Relaxed structures: IrI3

In IrI3, a fraction x of the I atoms was replaced by Br. Every composition used one cell of 8 atoms with 6 of these sites, and the atoms and the lattice relaxed.

IrI3 (C2/m), relaxed in rev-vdW-DF2 (CP2K):
{"group": "C2/m", "cell": {"a": 6.914, "b": 11.985, "c": 6.896, "beta": 107.91}, "sites": [["I", "4i", 0.2201, 0, 0.2329], ["I", "8j", 0.2461, 0.3244, 0.2313], ["Ir", "4g", 0, 0.1666, 0]]}

Ir2I5Br (Cm), relaxed in rVV10 (our DFT code):
{"group": "Cm", "cell": {"a": 6.905, "b": 11.79, "c": 6.766, "beta": 108.64}, "sites": [["Br", "2a", 0.2081, 0, 0.223], ["I", "2a", 0.2718, 0.5, 0.7562], ["I", "4b", 0.252, 0.324, 0.2407], ["I", "4b", 0.2574, 0.1722, 0.7692], ["Ir", "4b", 0.0007, 0.1655, 0.0005]]}

Ir2I5Br (Cm), relaxed in rev-vdW-DF2 (CP2K):
{"group": "Cm", "cell": {"a": 6.887, "b": 11.753, "c": 6.86, "beta": 108.29}, "sites": [["Br", "2a", 0.2048, 0, 0.2158], ["I", "2a", 0.2729, 0.5, 0.761], ["I", "4b", 0.2513, 0.3235, 0.2374], ["I", "4b", 0.2586, 0.1724, 0.7731], ["Ir", "4b", 0.0013, 0.165, 0.0012]]}

IrIBr2 (C2), relaxed in rVV10 (our DFT code):
{"group": "C2", "cell": {"a": 6.66, "b": 11.384, "c": 6.522, "beta": 107.14}, "sites": [["Br", "4c", 0.2132, 0.9983, 0.2301], ["Br", "4c", 0.2395, 0.6746, 0.219], ["I", "4c", 0.2415, 0.3277, 0.2503], ["Ir", "2a", 0, 0.165, 0], ["Ir", "2a", 0, 0.8338, 0]]}

IrIBr2 (C2), relaxed in rev-vdW-DF2 (CP2K):
{"group": "C2", "cell": {"a": 6.622, "b": 11.317, "c": 6.601, "beta": 106.59}, "sites": [["Br", "4c", 0.2107, 0.9984, 0.2237], ["Br", "4c", 0.2373, 0.6749, 0.2134], ["I", "4c", 0.2401, 0.3277, 0.2482], ["Ir", "2a", 0, 0.1644, 0], ["Ir", "2a", 0, 0.8338, 0]]}

Ir2IBr5 (P1), relaxed in rVV10 (our DFT code):
8
Lattice="3.3242 -5.6706 0.0403 3.2452 5.6238 -0.0448 -2.0472 -0.0397 6.0899" pbc="T T T"
Ir 3.319 -3.798 0.032
Ir 3.247 3.745 -0.016
Br 4.426 1.951 1.37
Br 4.432 -2.015 1.456
Br 0.966 -0.005 1.46
I 0.134 -1.987 4.581
Br 3.537 -0.101 4.685
Br 0.075 1.905 4.685

Ir2IBr5 (P1), relaxed in rev-vdW-DF2 (CP2K):
8
Lattice="3.3016 -5.633 0.0406 3.2232 5.5866 -0.0457 -2.0337 -0.0398 6.166" pbc="T T T"
Ir 3.299 -3.777 0.037
Ir 3.22 3.72 -0.013
Br 4.409 -2.007 1.449
Br 0.959 -0.004 1.446
Br 4.398 1.943 1.359
I 0.134 -1.972 4.648
Br 3.508 -0.1 4.779
Br 0.072 1.892 4.773

IrBr3 (C2/m), relaxed in r2SCAN+rVV10 (our DFT code):
{"group": "C2/m", "cell": {"a": 6.35, "b": 11.003, "c": 6.318, "beta": 108.43}, "sites": [["Br", "4i", 0.2229, 0, 0.2334], ["Br", "8j", 0.2473, 0.3252, 0.2315], ["Ir", "4g", 0, 0.1666, 0]]}

IrBr3 (C2/m), relaxed in rVV10 (our DFT code):
{"group": "C2/m", "cell": {"a": 6.462, "b": 11.202, "c": 6.29, "beta": 108.66}, "sites": [["Br", "4i", 0.2252, 0, 0.2393], ["Br", "8j", 0.2473, 0.3259, 0.2366], ["Ir", "4g", 0, 0.1665, 0]]}

IrBr3 (C2/m), relaxed in rev-vdW-DF2 (CP2K):
{"group": "C2/m", "cell": {"a": 6.412, "b": 11.116, "c": 6.342, "beta": 108.42}, "sites": [["Br", "4i", 0.2244, 0, 0.2347], ["Br", "8j", 0.2467, 0.3257, 0.233], ["Ir", "4g", 0, 0.1666, 0]]}
